Relaxed structures: SnTeSe

In SnTeSe, every Sn atom was replaced by V, Hf or Pt. Each began in the structure of SnTeSe, and the atoms and the lattice relaxed within its symmetry.

SnTeSe (P-3m1), relaxed in rev-vdW-DF2 (VASP):
{"group": "P-3m1", "cell": {"a": 4.056, "c": 23.573}, "sites": [["Se", "2d", "1/3", "2/3", 0.4342], ["Se", "2d", "1/3", "2/3", 0.6672], ["Sn", "1a", 0, 0, 0], ["Sn", "1b", 0, 0, 0.5], ["Sn", "2c", 0, 0, 0.2671], ["Te", "2d", "1/3", "2/3", 0.1858], ["Te", "2d", "1/3", "2/3", 0.919]]}

PtTeSe (P-3m1), relaxed in rev-vdW-DF2 (VASP):
{"group": "P-3m1", "cell": {"a": 3.936, "c": 20.356}, "sites": [["Pt", "1a", 0, 0, 0], ["Pt", "1b", 0, 0, 0.5], ["Pt", "2c", 0, 0, 0.2676], ["Se", "2d", "1/3", "2/3", 0.4402], ["Se", "2d", "1/3", "2/3", 0.6697], ["Te", "2d", "1/3", "2/3", 0.1997], ["Te", "2d", "1/3", "2/3", 0.9292]]}

VTeSe (P-3m1), held on the lattice of SnTeSe, spin-polarized, relaxed in rev-vdW-DF2 (VASP):
{"group": "P-3m1", "cell": {"a": 4.056, "c": 23.563}, "sites": [["Se", "2d", "1/3", "2/3", 0.4489], ["Se", "2d", "1/3", "2/3", 0.6918], ["Te", "2d", "1/3", "2/3", 0.1947], ["Te", "2d", "1/3", "2/3", 0.936], ["V", "1a", 0, 0, 0], ["V", "1b", 0, 0, 0.5], ["V", "2c", 0, 0, 0.265]]}
